Relaxed structures: MgSe

Biaxial strain was applied to MgSe in the (11-20) plane. Positive strain is tensile. The atoms and the rest of the lattice relaxed, so that the only stress is the imposed one.

MgSe (P63mc), relaxed in r2SCAN-L (VASP):
{"group": "P6_3mc", "cell": {"a": 4.195, "c": 6.805}, "sites": [["Mg", "2b", "1/3", "2/3", 0.0007], ["Se", "2b", "1/3", "2/3", 0.3777]]}

MgSe (P63mc), +1.2% biaxial strain in the (11-20) plane, relaxed in r2SCAN (VASP):
{"group": "Cmc2_1", "cell": {"a": 4.167, "b": 7.39, "c": 6.887}, "sites": [["Mg", "4a", 0, 0.3333, 0.4989], ["Se", "4a", 0, 0.3365, 0.1227]]}

MgSe (P63mc), +1.2% biaxial strain in the (11-20) plane, relaxed in PBEsol (VASP):
{"group": "Cmc2_1", "cell": {"a": 4.166, "b": 7.396, "c": 6.863}, "sites": [["Mg", "4a", 0, 0.3331, 0.4994], ["Se", "4a", 0, 0.3369, 0.1222]]}

MgSe (P63mc), +1.2% biaxial strain in the (11-20) plane, relaxed in r2SCAN-L (VASP):
{"group": "Cmc2_1", "cell": {"a": 4.146, "b": 7.352, "c": 6.889}, "sites": [["Mg", "4a", 0, 0.3307, 0.4982], ["Se", "4a", 0, 0.3387, 0.1234]]}

MgSe (P63mc), +2.4% biaxial strain in the (11-20) plane, relaxed in r2SCAN (VASP):
{"group": "Cmc2_1", "cell": {"a": 4.124, "b": 7.477, "c": 6.969}, "sites": [["Mg", "4a", 0, 0.3334, 0.498], ["Se", "4a", 0, 0.339, 0.1236]]}

MgSe (P63mc), +2.4% biaxial strain in the (11-20) plane, relaxed in PBEsol (VASP):
{"group": "Cmc2_1", "cell": {"a": 4.118, "b": 7.484, "c": 6.945}, "sites": [["Mg", "4a", 0, 0.3331, 0.4982], ["Se", "4a", 0, 0.3397, 0.1234]]}

MgSe (P63mc), +2.4% biaxial strain in the (11-20) plane, relaxed in r2SCAN-L (VASP):
{"group": "Cmc2_1", "cell": {"a": 4.103, "b": 7.439, "c": 6.97}, "sites": [["Mg", "4a", 0, 0.3303, 0.4972], ["Se", "4a", 0, 0.3416, 0.1244]]}

MgSe (P63mc), +3.6% biaxial strain in the (11-20) plane, relaxed in r2SCAN (VASP):
{"group": "Cmc2_1", "cell": {"a": 4.087, "b": 7.565, "c": 7.05}, "sites": [["Mg", "4a", 0, 0.3335, 0.4972], ["Se", "4a", 0, 0.3411, 0.1244]]}

MgSe (P63mc), +3.6% biaxial strain in the (11-20) plane, relaxed in PBEsol (VASP):
{"group": "Cmc2_1", "cell": {"a": 4.076, "b": 7.571, "c": 7.026}, "sites": [["Mg", "4a", 0, 0.3333, 0.4973], ["Se", "4a", 0, 0.342, 0.1243]]}

MgSe (P63mc), +3.6% biaxial strain in the (11-20) plane, relaxed in r2SCAN-L (VASP):
{"group": "Cmc2_1", "cell": {"a": 4.064, "b": 7.526, "c": 7.052}, "sites": [["Mg", "4a", 0, 0.3316, 0.4964], ["Se", "4a", 0, 0.3428, 0.1252]]}

MgSe (P63mc), +3.6% biaxial strain in the (11-20) plane, other dimensions held, relaxed in r2SCAN (VASP):
{"group": "Cmc2_1", "cell": {"a": 4.216, "b": 7.565, "c": 7.05}, "sites": [["Mg", "4a", 0, 0.3333, 0.4986], ["Se", "4a", 0, 0.3374, 0.123]]}

MgSe (P63mc), +3.6% biaxial strain in the (11-20) plane, other dimensions held, relaxed in PBEsol (VASP):
{"group": "Cmc2_1", "cell": {"a": 4.219, "b": 7.571, "c": 7.026}, "sites": [["Mg", "4a", 0, 0.3332, 0.4989], ["Se", "4a", 0, 0.3376, 0.1227]]}

MgSe (P63mc), +3.6% biaxial strain in the (11-20) plane, other dimensions held, relaxed in r2SCAN-L (VASP):
{"group": "Cmc2_1", "cell": {"a": 4.194, "b": 7.526, "c": 7.052}, "sites": [["Mg", "4a", 0, 0.3307, 0.498], ["Se", "4a", 0, 0.3394, 0.1236]]}
